Relaxed structures from a DFT study of interstitial Cr in Si3N4 (P31c)

They can include metastable forms and reference structures, such as a clean host or a free molecule. Learned potentials proposed many of the starting structures, and made any amorphous part.

A periodic cell (CrN48Si36, atomic moments summing to 3.7 μB), relaxed in DD-RSH-CAM:
85
Lattice="3.8763 -6.7139 5.6197 -7.7525 0 5.6197 -3.8763 -6.7139 -5.6197" pbc="T T T"
N -3.889 -6.706 -3.969
N -2.723 -8.869 -2.599
N -6.328 -6.68 -2.593
N -2.62 -4.607 -2.595
N -1.708 -11.112 -1.278
N -8.772 -6.43 -1.262
N -1.028 -6.405 -1.279
N -5.556 -4.398 -1.274
N -1.172 -2.607 -1.274
N -5.079 -9.338 -1.227
Si -3.606 -8.429 -1.154
N -3.879 -6.717 -1.162
Si -5.506 -6.135 -1.168
Si -2.566 -5.593 -1.167
Si -1.357 -9.988 -0.006
Si -7.963 -7.285 0.003
Si -0.215 -7.269 -0.008
Si -5.226 -3.266 0.005
Si -2.304 -2.886 0.014
Si -6.223 -9.688 0.108
N -2.619 -8.818 0.203
N -6.326 -6.748 0.215
N -2.678 -4.571 0.206
N -1.151 -10.794 1.529
N -1.015 -7.045 1.52
N -5.048 -4.096 1.529
Si 0.312 -11.723 1.649
N -5.484 -9.003 1.575
Si -10.351 -7.843 1.638
Si -2.557 -7.841 1.634
Si -5.471 -7.268 1.631
N -8.778 -7.052 1.559
N -3.852 -6.696 1.631
Si -3.564 -5 1.629
N -1.697 -2.316 1.552
Si -1.642 -0.581 1.643
Cr -7.687 -9.088 2.429
N -3.85 -11.203 2.523
N -7.765 -4.455 2.505
N -0.065 -4.496 2.547
Si -4.099 -12.884 2.82
Si -2.29 -10.538 2.816
Si -5.177 -10.171 2.846
Si -0.224 -6.191 2.806
Si -7.982 -6.128 2.815
Si 1.493 -3.861 2.816
Si -6.191 -3.807 2.802
Si -9.114 -3.42 2.815
Si -1.39 -3.434 2.857
N -2.679 -8.858 3.017
N -6.335 -6.674 3.008
N 1.432 -6.662 3.008
N -2.648 -4.615 3.014
N -6.573 -2.122 3.01
N -6.457 -11.329 3.072
N -1.033 -6.48 4.309
N -5.585 -4.393 4.332
N -5.009 -9.35 4.373
N -3.894 -6.734 4.42
Si -5.507 -6.129 4.442
Si 2.244 -6.133 4.446
Si -2.554 -5.649 4.397
Si -7.456 -1.686 4.438
Si -6.421 -12.319 4.479
Si -3.554 -8.417 4.453
N -7.745 -8.961 5.261
N 0.003 -8.959 5.335
N -3.897 -2.261 5.363
Si -6.166 -9.606 5.634
Si -0.227 -7.277 5.621
Si -5.278 -3.278 5.621
N -2.61 -8.799 5.834
N -6.326 -6.751 5.817
N 1.422 -6.753 5.826
N -2.615 -4.671 5.765
N -6.526 -2.093 5.821
N -6.545 -11.289 5.854
N -5.149 -4.124 7.142
N -5.571 -9.003 7.158
N -1.018 -7.018 7.157
Si -3.512 -4.863 7.232
Si -2.575 -7.789 7.256
Si -5.473 -7.251 7.251
N -3.863 -6.645 7.263
N -3.88 -6.704 10.088

A periodic cell (CrN48Si36, charge -1, atomic moments summing to 4.1 μB), relaxed in DD-RSH-CAM:
85
Lattice="3.8763 -6.7139 5.6197 -7.7525 0 5.6197 -3.8763 -6.7139 -5.6197" pbc="T T T"
N -3.902 -6.716 -3.959
N -2.686 -8.874 -2.599
N -6.401 -6.62 -2.618
N -2.62 -4.614 -2.613
N -1.689 -11.128 -1.283
N -5.044 -9.319 -1.308
N -1.029 -6.393 -1.27
N -5.578 -4.375 -1.299
N -1.172 -2.635 -1.284
Si -3.588 -8.405 -1.163
N -3.899 -6.7 -1.177
N -8.733 -6.506 -1.158
Si -5.549 -6.108 -1.209
Si -2.578 -5.583 -1.172
Si -1.361 -9.996 0.002
Si -6.114 -9.605 0.046
Si -0.229 -7.258 0.013
Si -5.247 -3.253 -0.021
Si -2.321 -2.866 -0.008
Si -7.912 -7.312 0.063
N -2.584 -8.787 0.177
N -6.317 -6.688 0.216
N -2.678 -4.55 0.199
N -5.234 -8.91 1.363
N -1.179 -10.8 1.529
N -1.024 -7.025 1.531
N -5.04 -4.07 1.518
N -1.704 -2.298 1.526
Si 0.284 -11.725 1.641
Si -10.349 -7.852 1.636
Si -2.572 -7.829 1.633
Si -5.422 -7.246 1.578
N -8.766 -7.08 1.596
N -3.824 -6.641 1.64
Si -3.551 -4.962 1.637
Si -1.689 -0.551 1.658
N -3.936 -11.13 2.496
N -7.754 -4.462 2.501
N -0.036 -4.486 2.51
Si -5.461 -10.152 2.724
Si -4.29 -12.782 2.837
Si -2.372 -10.53 2.795
Si -0.233 -6.174 2.814
Si -7.968 -6.129 2.82
Si 1.532 -3.87 2.8
Si -6.178 -3.803 2.798
Si -9.112 -3.431 2.799
Si -1.367 -3.426 2.806
N -6.202 -11.842 3.002
Cr -7.746 -8.961 2.97
N -2.661 -8.829 3.015
N -6.317 -6.685 2.988
N 1.419 -6.677 3.008
N -2.635 -4.578 3.028
N -6.578 -2.132 3.01
N -5.057 -9.346 4.327
N -1.039 -6.42 4.332
N -5.558 -4.393 4.325
Si -3.59 -8.431 4.422
N -3.881 -6.715 4.433
Si 2.242 -6.16 4.448
Si -5.499 -6.134 4.434
Si -2.564 -5.59 4.448
Si -6.39 -12.456 4.538
Si -7.45 -1.734 4.453
N -7.753 -8.957 5.296
N -0.012 -8.948 5.295
N -3.838 -2.277 5.414
Si -6.161 -9.625 5.608
Si -0.245 -7.269 5.627
Si -5.213 -3.303 5.641
N -6.581 -11.309 5.824
N -2.645 -8.813 5.817
N 1.402 -6.752 5.818
N -6.34 -6.746 5.806
N -2.632 -4.58 5.827
N -6.494 -2.131 5.833
N -5.584 -9.023 7.144
N -1.034 -7.056 7.143
N -5.103 -4.178 7.141
Si -2.593 -7.802 7.243
Si -5.492 -7.265 7.236
N -3.894 -6.678 7.239
Si -3.463 -4.899 7.342
N -3.903 -6.772 10.141

A periodic cell (CrN48Si36, charge -2, atomic moments summing to 2.1 μB), relaxed in DD-RSH-CAM:
85
Lattice="3.8763 -6.7139 5.6197 -7.7525 0 5.6197 -3.8763 -6.7139 -5.6197" pbc="T T T"
N -3.882 -6.725 -3.967
N -2.698 -8.889 -2.596
N -2.602 -4.635 -2.602
N -6.276 -6.626 -2.517
N -1.681 -11.127 -1.287
N -5.067 -9.372 -1.284
N -8.796 -6.445 -1.259
N -5.535 -4.303 -1.288
N -1.15 -2.661 -1.263
Si -3.584 -8.452 -1.166
N -3.834 -6.755 -1.179
N -1.03 -6.421 -1.238
Si -2.557 -5.598 -1.141
Si -5.407 -6.05 -0.982
Si -5.145 -3.072 -0.062
Si -1.325 -10.015 -0.01
Si -6.192 -9.613 0.026
Si -8.034 -7.357 0.017
Si -0.197 -7.293 0.009
Si -2.331 -2.9 0.004
N -2.598 -8.879 0.188
N -6.402 -6.907 0.212
N -2.733 -4.561 0.194
Cr -6.219 -4.978 0.921
N -1.15 -10.824 1.528
N -5.575 -9.046 1.546
N -0.981 -7.089 1.544
Si -3.913 -5.094 1.503
N -1.728 -2.297 1.538
Si -2.512 -7.905 1.628
N -8.814 -7.051 1.555
N -4.858 -3.472 1.583
Si 0.321 -11.745 1.652
Si -10.34 -7.859 1.661
Si -5.479 -7.22 1.701
N -3.797 -6.863 1.659
Si -1.647 -0.558 1.699
N -3.88 -11.207 2.533
N -7.73 -4.527 2.508
N -0.044 -4.487 2.503
Si -2.307 -10.559 2.812
Si -5.23 -10.162 2.805
Si -0.242 -6.173 2.813
Si 1.532 -3.856 2.816
Si -6.054 -3.807 2.828
Si -9.069 -3.478 2.82
Si -1.458 -3.489 2.789
Si -4.054 -12.89 2.859
Si -7.976 -6.226 2.851
N -6.501 -11.338 3.028
N -2.662 -8.887 3.013
N 1.421 -6.681 3.041
N -2.727 -4.645 2.954
N -6.605 -2.138 3.035
N -6.431 -6.922 3.161
N -1.049 -6.364 4.346
N -5.013 -9.365 4.354
Si -3.569 -8.388 4.404
N -3.92 -6.707 4.432
Si -5.547 -6.162 4.44
Si -2.617 -5.57 4.39
N -5.61 -4.421 4.394
Si -6.441 -12.326 4.451
Si 2.246 -6.138 4.469
Si -7.457 -1.719 4.459
N 0.078 -8.822 5.154
N -7.729 -8.979 5.325
N -3.918 -2.308 5.331
Si -6.159 -9.618 5.627
Si -0.208 -7.194 5.621
Si -5.26 -3.317 5.656
N -6.549 -11.305 5.834
N -2.594 -8.684 5.762
N -2.705 -4.594 5.827
N -6.515 -2.12 5.846
N -6.318 -6.759 5.869
N 1.432 -6.676 5.878
N -5.541 -9.051 7.164
N -0.992 -7.011 7.179
N -5.059 -4.129 7.178
Si -2.528 -7.841 7.271
Si -5.495 -7.306 7.284
N -3.869 -6.725 7.289
Si -3.567 -5.03 7.262
N -3.886 -6.726 10.098

A periodic cell (CrN48Si36, charge -3, atomic moments summing to 2.8 μB), relaxed in DD-RSH-CAM:
85
Lattice="3.8763 -6.7139 5.6197 -7.7525 0 5.6197 -3.8763 -6.7139 -5.6197" pbc="T T T"
N -3.845 -6.729 -3.952
N -2.696 -8.828 -2.686
N -6.243 -6.661 -2.611
N -2.657 -4.614 -2.52
N -2.153 -10.994 -1.313
N -4.982 -9.356 -1.282
N -8.558 -6.508 -1.251
N -0.981 -6.435 -1.254
N -1.113 -2.716 -1.261
Si -3.479 -8.445 -1.179
Si -5.447 -6.154 -1.168
Si -2.531 -5.602 -1.153
N -5.587 -4.414 -1.186
N -3.826 -6.737 -1.137
N -0.321 -11.594 -0.189
Si -1.271 -10.13 -0.001
Si -6.089 -9.643 0.022
Si -7.852 -7.385 -0.035
Si -0.173 -7.328 0.032
Si -5.197 -3.261 0.024
Si -2.273 -2.911 0.002
N -2.538 -8.799 0.203
N -6.228 -6.832 0.22
N -2.653 -4.593 0.252
Cr -8.904 -5.037 0.356
Si 0.351 -11.687 1.473
N -8.695 -7.062 1.516
N -5.017 -4.118 1.54
N -1.701 -2.299 1.531
N -5.497 -9.055 1.552
Si -2.49 -7.864 1.637
Si -10.301 -7.801 1.574
N -0.974 -7.035 1.558
Si -1.575 -0.559 1.627
N -1.14 -10.665 1.713
Si -5.429 -7.332 1.66
N -3.819 -6.728 1.679
Si -3.537 -5.031 1.661
N -0.077 -4.469 2.334
N -7.769 -4.522 2.435
N -3.862 -11.18 2.611
Si 1.468 -3.808 2.739
Si -7.94 -6.216 2.844
Si -0.161 -6.136 2.805
Si -6.185 -3.857 2.785
Si -9.167 -3.47 2.801
Si -1.352 -3.428 2.789
Si -4.031 -12.887 2.864
Si -2.286 -10.504 2.895
Si -5.223 -10.159 2.885
N -6.535 -11.277 2.992
N -6.281 -6.681 3.019
N 1.47 -6.589 3.048
N -2.632 -4.578 3.048
N -6.52 -2.189 2.975
N -2.651 -8.815 3.061
N -5.021 -9.177 4.313
N -0.987 -6.385 4.34
N -5.582 -4.411 4.326
Si -7.426 -1.732 4.389
Si -6.721 -12.142 4.54
Si -3.54 -8.356 4.45
N -3.841 -6.662 4.463
Si -5.485 -6.146 4.473
Si -2.514 -5.578 4.454
Si 2.355 -5.926 4.573
N -7.692 -8.988 5.346
N 0.032 -8.953 5.333
N -3.802 -2.341 5.343
Si -0.166 -7.247 5.627
Si -5.214 -3.293 5.607
Si -6.102 -9.661 5.682
N -2.585 -8.794 5.83
N 1.454 -6.732 5.846
N -2.606 -4.594 5.846
N -6.449 -2.102 5.777
N -6.297 -6.732 5.855
N -5.059 -4.116 7.122
N -5.496 -8.948 7.223
N -0.975 -7.014 7.17
N -3.829 -6.687 7.206
Si -3.55 -4.996 7.244
Si -2.524 -7.812 7.267
Si -5.468 -7.238 7.321
N -3.886 -6.837 9.864

A periodic cell (CrN48Si36, charge -4, atomic moments summing to 2.5 μB), relaxed in DD-RSH-CAM:
85
Lattice="3.8763 -6.7139 5.6197 -7.7525 0 5.6197 -3.8763 -6.7139 -5.6197" pbc="T T T"
N -3.892 -6.7 -3.978
N -2.959 -8.793 -2.551
N -6.401 -6.59 -2.617
N -2.63 -4.617 -2.614
N -1.04 -6.386 -1.264
N -5.58 -4.354 -1.282
N -1.162 -2.645 -1.29
N -1.816 -11.127 -1.177
N -5.119 -9.32 -1.201
Si -5.578 -6.089 -1.198
Si -2.591 -5.581 -1.171
Si -3.682 -8.38 -1.104
N -3.939 -6.652 -1.115
N -8.741 -6.523 -1.143
Si -1.424 -9.993 0.015
Si -0.241 -7.282 0.007
Si -5.205 -3.241 -0.022
Si -2.284 -2.859 0.016
Si -6.2 -9.702 0.128
Si -7.933 -7.349 0.069
N -2.645 -8.757 0.236
N -6.341 -6.692 0.227
N -2.659 -4.544 0.2
N -5.462 -8.914 1.508
N -1.014 -6.97 1.53
N -5.018 -4.069 1.5
Si 0.283 -11.725 1.623
N -1.17 -10.772 1.562
Si -5.459 -7.226 1.618
N -8.748 -7.118 1.627
N -1.699 -2.29 1.555
Si -10.347 -7.918 1.682
Si -2.543 -7.785 1.665
N -3.84 -6.638 1.659
Si -3.515 -4.956 1.65
Si -1.671 -0.539 1.671
Cr -7.644 -9.131 2.415
N -3.909 -11.065 2.518
N -7.774 -4.469 2.471
N 0.093 -4.425 2.529
Si -4.355 -12.715 2.827
Si -2.351 -10.493 2.814
Si -7.968 -6.142 2.834
Si -0.166 -6.086 2.797
Si -6.192 -3.806 2.751
Si -9.129 -3.429 2.785
N -6.063 -11.902 2.946
Si -5.492 -10.161 2.883
Si -1.23 -3.399 2.853
N -2.624 -8.788 3.046
N -6.318 -6.659 3.019
N 1.435 -6.707 3.012
N -2.549 -4.586 3.005
N -6.571 -2.139 2.992
N -5.567 -4.375 4.23
N -0.993 -6.435 4.304
N -4.967 -9.341 4.424
N -3.864 -6.693 4.431
Si 2.24 -6.111 4.432
Si -2.513 -5.596 4.433
Si -7.451 -1.715 4.431
Si -6.396 -12.438 4.508
Si -3.551 -8.396 4.461
Si -5.487 -6.088 4.485
N -7.813 -8.965 5.34
N 0.028 -8.953 5.286
N -3.895 -2.316 5.429
Si -6.205 -9.597 5.582
Si -0.208 -7.268 5.613
Si -5.29 -3.359 5.637
N -6.577 -11.303 5.81
N -2.579 -8.796 5.825
N -6.343 -6.85 5.761
N 1.434 -6.776 5.813
N -2.573 -4.667 5.826
N -6.532 -2.127 5.813
N -5.292 -4.602 6.768
N -0.987 -7.073 7.134
N -5.62 -9.031 7.151
Si -2.561 -7.789 7.245
Si -5.475 -7.253 7.228
N -3.871 -6.733 7.255
Si -3.577 -4.829 7.37
Si -5.855 -3.704 8.334
N -3.903 -6.753 10.116

A periodic cell (CrN48Si36, charge +4), relaxed in DD-RSH-CAM:
85
Lattice="3.8763 -6.7139 5.6197 -7.7525 0 5.6197 -3.8763 -6.7139 -5.6197" pbc="T T T"
N -3.89 -6.695 -3.98
N -2.635 -8.833 -2.623
N -6.34 -6.689 -2.588
N -2.623 -4.611 -2.572
N -1.655 -11.116 -1.288
N -5.025 -9.327 -1.286
N -1.041 -6.413 -1.251
N -5.591 -4.386 -1.279
N -1.12 -2.675 -1.257
Si -3.559 -8.411 -1.185
N -3.904 -6.711 -1.157
N -8.727 -6.279 -1.171
Si -5.515 -6.11 -1.192
Si -2.585 -5.594 -1.127
Si -7.973 -7.454 -0.075
Si -1.383 -9.984 -0.016
Si -6.126 -9.676 -0.012
Si -0.237 -7.286 0.043
Si -5.185 -3.259 -0.012
Si -2.295 -2.897 0.035
N -2.62 -8.804 0.196
N -6.476 -6.594 0.242
N -2.679 -4.574 0.229
Cr -8.355 -5.079 0.556
N -8.794 -6.853 1.439
N -1.135 -10.801 1.51
N -5.589 -9.005 1.509
N -1.041 -7.013 1.542
N -5.039 -4.115 1.51
N -1.651 -2.314 1.536
Si -10.379 -7.837 1.619
Si -2.572 -7.825 1.631
Si -5.516 -7.279 1.643
N -3.904 -6.711 1.633
Si -1.647 -0.589 1.64
Si 0.284 -11.732 1.707
Si -3.552 -5.021 1.655
N -7.786 -4.554 2.264
N -3.869 -11.165 2.486
N 0.009 -4.478 2.526
Si -4.065 -12.833 2.758
Si -2.294 -10.514 2.791
Si -5.217 -10.134 2.785
Si -0.229 -6.164 2.825
Si -6.124 -3.811 2.783
Si 1.578 -3.837 2.802
Si -1.342 -3.454 2.813
Si -9.192 -3.382 2.847
Si -7.963 -6.26 2.911
N -6.502 -11.3 3.013
N -2.679 -8.847 3.004
N -6.345 -6.732 3.042
N 1.42 -6.69 3.031
N -2.623 -4.611 3.032
N -6.581 -2.17 3
N -1.033 -6.434 4.349
N -5.658 -4.432 4.324
Si -6.506 -12.31 4.368
N -4.983 -9.393 4.372
Si -3.523 -8.406 4.44
Si -2.55 -5.614 4.445
Si -7.431 -1.715 4.441
N -3.882 -6.723 4.454
Si -5.505 -6.167 4.466
Si 2.219 -6.133 4.456
N -7.765 -8.977 5.309
N 0.028 -8.947 5.328
N -3.852 -2.347 5.278
Si -6.181 -9.479 5.607
Si -0.22 -7.265 5.629
Si -5.245 -3.335 5.614
N -2.617 -8.848 5.834
N -6.325 -6.809 5.826
N 1.421 -6.738 5.845
N -2.647 -4.616 5.841
N -6.427 -2.059 5.796
N -6.316 -11.315 5.892
N -5.042 -4.123 7.134
N -5.554 -9.022 7.16
Si -2.563 -7.84 7.244
N -1.032 -7.029 7.186
Si -3.564 -5.027 7.239
Si -5.5 -7.268 7.28
N -3.869 -6.722 7.278
N -3.883 -6.723 10.082

A periodic cell (CrN48Si36, charge +4, atomic moments summing to 3.5 μB), relaxed in DD-RSH-CAM:
85
Lattice="3.8763 -6.7139 5.6197 -7.7525 0 5.6197 -3.8763 -6.7139 -5.6197" pbc="T T T"
N -3.869 -6.72 -3.982
N -2.517 -8.852 -2.563
N -6.321 -6.685 -2.599
N -2.59 -4.65 -2.61
N -1.692 -11.127 -1.27
N -4.995 -9.335 -1.274
N -8.783 -6.387 -1.28
N -1.048 -6.417 -1.278
N -5.546 -4.409 -1.283
N -1.173 -2.619 -1.286
Si -5.491 -6.133 -1.184
Si -2.577 -5.586 -1.152
Si -3.531 -8.405 -1.145
N -3.869 -6.725 -1.139
Si -6.195 -9.596 -0.056
Si -7.944 -7.267 -0.068
Si -1.368 -10.01 0.01
Si -0.255 -7.267 0.002
Si -5.2 -3.298 0.002
Si -2.299 -2.893 0.011
N -2.618 -8.824 0.237
N -6.318 -6.748 0.204
N -2.682 -4.583 0.229
N -1.135 -10.783 1.539
N -1.022 -7.057 1.539
N -5.046 -4.129 1.538
N -1.656 -2.32 1.536
Si 0.312 -11.728 1.648
N -5.836 -9.014 1.635
Si -10.368 -7.865 1.61
N -8.673 -7.222 1.608
Si -5.524 -7.248 1.637
Si -1.634 -0.59 1.637
Si -2.551 -7.854 1.673
Si -3.562 -5.007 1.655
N -3.89 -6.73 1.754
N -3.864 -11.194 2.483
N -0.007 -4.479 2.486
N -7.758 -4.445 2.475
Cr -7.833 -8.827 2.693
Si -4.082 -12.885 2.797
Si -2.287 -10.551 2.817
Si -5.178 -10.186 2.838
Si -0.222 -6.172 2.804
Si -8.025 -6.064 2.839
Si 1.531 -3.876 2.847
Si -6.184 -3.802 2.788
Si -9.126 -3.428 2.813
Si -1.359 -3.443 2.805
N -6.53 -11.268 3.042
N -2.712 -8.873 3.032
N 1.443 -6.641 2.997
N -2.619 -4.616 3.037
N -6.561 -2.126 3.01
N -6.429 -6.786 3.06
N -5.044 -9.342 4.348
N -1.018 -6.43 4.333
N -5.591 -4.418 4.34
Si -7.464 -1.702 4.424
Si -6.446 -12.31 4.455
Si -3.551 -8.489 4.481
N -3.89 -6.724 4.542
Si -5.579 -6.135 4.478
Si 2.244 -6.149 4.453
Si -2.501 -5.58 4.456
N -7.764 -8.963 5.138
N -3.878 -2.233 5.242
N 0.008 -8.963 5.343
Si -6.187 -9.63 5.617
Si -0.208 -7.282 5.62
Si -5.234 -3.237 5.558
N -6.562 -11.303 5.835
N -2.61 -8.85 5.841
N 1.435 -6.761 5.827
N -6.367 -6.75 5.842
N -2.662 -4.558 5.82
N -6.511 -2.106 5.808
N -5.621 -9.033 7.144
N -1.035 -6.999 7.142
N -3.89 -6.701 7.12
Si -2.524 -7.854 7.241
Si -3.511 -4.994 7.237
N -4.901 -3.858 7.241
Si -5.551 -7.315 7.25
N -3.877 -6.713 10

A periodic cell (CrN48Si36, charge -2, atomic moments summing to 3.6 μB), relaxed in DD-RSH-CAM:
85
Lattice="3.8763 -6.7139 5.6197 -7.7525 0 5.6197 -3.8763 -6.7139 -5.6197" pbc="T T T"
N -3.842 -6.73 -4.007
N -3.291 -8.855 -2.629
N -6.314 -6.677 -2.608
N -2.619 -4.62 -2.616
N -8.777 -6.421 -1.302
N -1.037 -6.406 -1.282
N -5.585 -4.392 -1.278
N -1.2 -2.607 -1.307
N -1.74 -11.183 -1.18
N -5.138 -9.322 -1.155
Si -5.524 -6.118 -1.171
Si -2.575 -5.585 -1.174
Si -3.7 -8.386 -1.088
N -3.909 -6.667 -1.096
Si -1.366 -10.002 -0.023
Si -0.221 -7.267 0.002
Si -7.997 -7.241 0.017
Si -5.212 -3.289 0.002
Si -2.305 -2.875 0.01
Si -6.254 -9.635 0.055
N -2.62 -8.789 0.206
N -6.338 -6.737 0.213
N -2.674 -4.562 0.198
N -1.139 -10.787 1.545
N -1.01 -7 1.531
N -8.818 -6.866 1.495
N -5.013 -4.095 1.541
N -1.72 -2.318 1.529
Si 0.32 -11.77 1.612
N -5.63 -9.013 1.599
Si -2.537 -7.814 1.64
Si -5.499 -7.252 1.642
Si -1.578 -0.598 1.633
Si -10.243 -8.036 1.682
N -3.861 -6.694 1.666
Si -3.499 -4.98 1.667
N -3.864 -11.198 2.502
N 0.129 -4.462 2.534
N -7.739 -4.433 2.53
Cr -7.871 -8.838 2.555
Si -4.086 -12.894 2.793
Si -2.291 -10.535 2.8
Si -5.216 -10.187 2.824
Si -7.99 -6.1 2.801
Si -0.168 -6.107 2.804
Si -6.154 -3.82 2.834
Si 1.811 -3.585 2.843
Si -9.12 -3.437 2.805
Si -1.116 -3.327 2.84
N -6.488 -11.364 2.988
N -2.687 -8.852 3.008
N 1.431 -6.751 3.029
N -6.328 -6.645 3.024
N -2.51 -4.584 3.004
N -6.539 -2.147 3.008
N -5.029 -9.346 4.346
N -1 -6.427 4.329
N -5.546 -4.382 4.346
Si -6.448 -12.329 4.436
Si -3.556 -8.407 4.443
N -3.853 -6.701 4.448
Si -2.509 -5.572 4.416
Si -7.472 -1.702 4.405
Si 2.23 -6.155 4.45
Si -5.483 -6.098 4.472
N -7.75 -8.954 5.332
N -0.008 -8.969 5.304
N -3.933 -2.239 5.424
Si -6.183 -9.609 5.627
Si -0.204 -7.285 5.605
Si -5.3 -3.286 5.745
N -6.552 -11.29 5.804
N -2.61 -8.844 5.813
N -6.318 -6.794 5.802
N 1.434 -6.803 5.833
N -2.627 -4.615 5.84
N -6.593 -2.138 5.77
N -5.091 -4.437 7.016
N -5.561 -9.04 7.141
N -1.012 -7.042 7.138
Si -2.534 -7.877 7.246
Si -3.563 -5.11 7.208
Si -5.5 -7.294 7.255
N -3.845 -6.8 7.251
N -3.885 -6.721 10.035

A periodic cell (CrN48Si36, charge -4), relaxed in DD-RSH-CAM:
85
Lattice="3.8763 -6.7139 5.6197 -7.7525 0 5.6197 -3.8763 -6.7139 -5.6197" pbc="T T T"
N -3.912 -6.778 -3.839
N -2.672 -8.849 -2.658
N -6.313 -6.682 -2.569
N -2.826 -4.565 -2.296
N -1.898 -11.031 -1.311
N -4.983 -9.338 -1.288
N -8.733 -6.452 -1.273
N -1.14 -2.754 -1.316
Si -3.463 -8.451 -1.154
N -0.998 -6.462 -1.246
Si -5.471 -6.147 -1.151
N -5.598 -4.409 -1.198
N -3.854 -6.759 -1.071
Si -2.543 -5.622 -1.056
Si -1.081 -10.179 0.015
Si -6.128 -9.584 -0.012
Si -7.949 -7.306 -0.03
Si -0.135 -7.349 0.029
Si -5.202 -3.26 0.017
Si -2.253 -2.938 -0.044
N -2.481 -8.822 0.192
N -6.299 -6.789 0.222
N -2.611 -4.611 0.332
Cr -9.435 -5.111 0.554
N -5.52 -9.03 1.516
N -8.769 -7.048 1.523
N -5.031 -4.128 1.531
N -1.711 -2.322 1.527
Si -2.473 -7.864 1.61
Si -10.355 -7.821 1.581
N -0.952 -7.028 1.554
Si 0.339 -11.718 1.718
N -1.158 -10.735 1.7
Si -5.456 -7.31 1.653
N -3.827 -6.731 1.682
Si -3.545 -5.024 1.688
Si -1.623 -0.592 1.665
N -7.787 -4.556 2.439
N -0.027 -4.466 2.416
Si -9.33 -3.622 2.519
N -3.87 -11.154 2.602
Si -7.964 -6.211 2.843
Si -0.133 -6.145 2.815
Si -6.225 -3.868 2.764
Si 1.536 -3.819 2.773
Si -1.333 -3.427 2.788
Si -4.073 -12.851 2.854
N -6.507 -11.267 2.937
Si -2.291 -10.497 2.886
Si -5.219 -10.11 2.872
N -2.601 -8.802 3.042
N -6.299 -6.681 3.019
N -6.506 -2.195 2.95
N 1.501 -6.576 3.06
N -2.617 -4.567 3.055
N -5.013 -9.064 4.226
N -0.97 -6.382 4.348
N -5.578 -4.397 4.306
Si -7.485 -1.795 4.339
Si -6.57 -12.243 4.383
Si -3.516 -8.323 4.412
N -3.822 -6.631 4.448
Si -5.481 -6.133 4.46
Si -2.495 -5.558 4.451
Si 2.465 -5.983 4.586
N 0.036 -8.959 5.345
N -3.845 -2.269 5.311
N -7.587 -9.002 5.369
N -7.782 -11.673 5.512
Si -0.145 -7.252 5.626
Si -5.238 -3.264 5.581
Si -5.929 -9.71 5.659
N -2.574 -8.771 5.8
N -2.618 -4.539 5.807
N -6.495 -2.103 5.767
N -6.294 -6.672 5.854
N 1.481 -6.726 5.852
N -5.043 -4.081 7.103
N -5.424 -8.874 7.183
Si -2.538 -7.811 7.248
N -0.98 -6.996 7.158
N -3.808 -6.643 7.173
Si -3.542 -4.963 7.199
Si -5.447 -7.205 7.308
N -3.845 -6.871 9.791

A periodic cell (CrN48Si36, charge -1, atomic moments summing to 3.2 μB), relaxed in DD-RSH-CAM:
85
Lattice="3.8763 -6.7139 5.6197 -7.7525 0 5.6197 -3.8763 -6.7139 -5.6197" pbc="T T T"
N -3.911 -6.702 -3.981
N -2.736 -8.87 -2.607
N -6.312 -6.689 -2.606
N -2.625 -4.603 -2.596
N -1.705 -11.105 -1.284
N -1.027 -6.393 -1.253
N -5.502 -4.359 -1.309
N -1.178 -2.614 -1.269
N -5.079 -9.356 -1.24
Si -3.614 -8.432 -1.164
N -3.858 -6.72 -1.198
N -8.747 -6.468 -1.207
Si -5.464 -6.093 -1.222
Si -2.562 -5.593 -1.168
Si -1.356 -9.977 -0.011
Si -0.223 -7.263 0.012
Si -5.222 -3.259 0.004
Si -2.314 -2.898 0.017
Si -6.201 -9.72 0.112
Si -7.866 -7.29 0.115
N -6.276 -6.635 0.146
N -2.624 -8.816 0.192
N -2.703 -4.579 0.208
N -1.153 -10.791 1.518
N -1.05 -7.04 1.528
N -5.055 -4.081 1.531
N -1.702 -2.323 1.547
Si 0.309 -11.724 1.643
N -5.377 -9.079 1.551
Si -10.364 -7.83 1.64
Si -2.62 -7.83 1.626
Si -5.65 -7.328 1.605
N -8.841 -7.002 1.585
N -3.94 -6.725 1.629
Si -3.605 -5.044 1.625
Si -1.65 -0.584 1.63
Cr -7.595 -8.953 2.204
N -7.769 -4.457 2.517
N -0.061 -4.501 2.541
N -3.828 -11.236 2.566
Si -2.284 -10.524 2.806
Si -5.157 -10.201 2.847
Si -0.234 -6.195 2.806
Si -7.983 -6.136 2.839
Si -6.194 -3.813 2.81
Si 1.498 -3.85 2.809
Si -1.399 -3.451 2.848
Si -9.115 -3.423 2.816
Si -4.093 -12.913 2.87
N -2.691 -8.853 3.012
N 1.426 -6.666 3.013
N -2.654 -4.641 2.998
N -6.586 -2.127 3.01
N -6.427 -11.368 3.079
N -6.341 -6.644 3.059
N -1.034 -6.484 4.314
N -5.581 -4.379 4.347
N -5.015 -9.36 4.374
Si -3.565 -8.421 4.449
N -3.901 -6.738 4.435
Si 2.247 -6.127 4.443
Si -2.561 -5.663 4.391
Si -7.46 -1.689 4.443
Si -6.389 -12.35 4.494
Si -5.509 -6.112 4.466
N -7.745 -8.952 5.293
N 0.005 -8.95 5.342
N -3.878 -2.271 5.351
Si -6.171 -9.608 5.635
Si -0.229 -7.272 5.632
Si -5.271 -3.254 5.623
N -2.611 -8.794 5.83
N -6.332 -6.737 5.842
N 1.417 -6.748 5.818
N -2.611 -4.697 5.762
N -6.537 -2.091 5.829
N -6.546 -11.292 5.851
N -5.131 -4.102 7.148
N -5.566 -9.004 7.159
N -1.011 -7.03 7.178
Si -3.497 -4.844 7.245
Si -2.577 -7.788 7.261
Si -5.471 -7.251 7.259
N -3.864 -6.641 7.27
N -3.88 -6.707 10.09
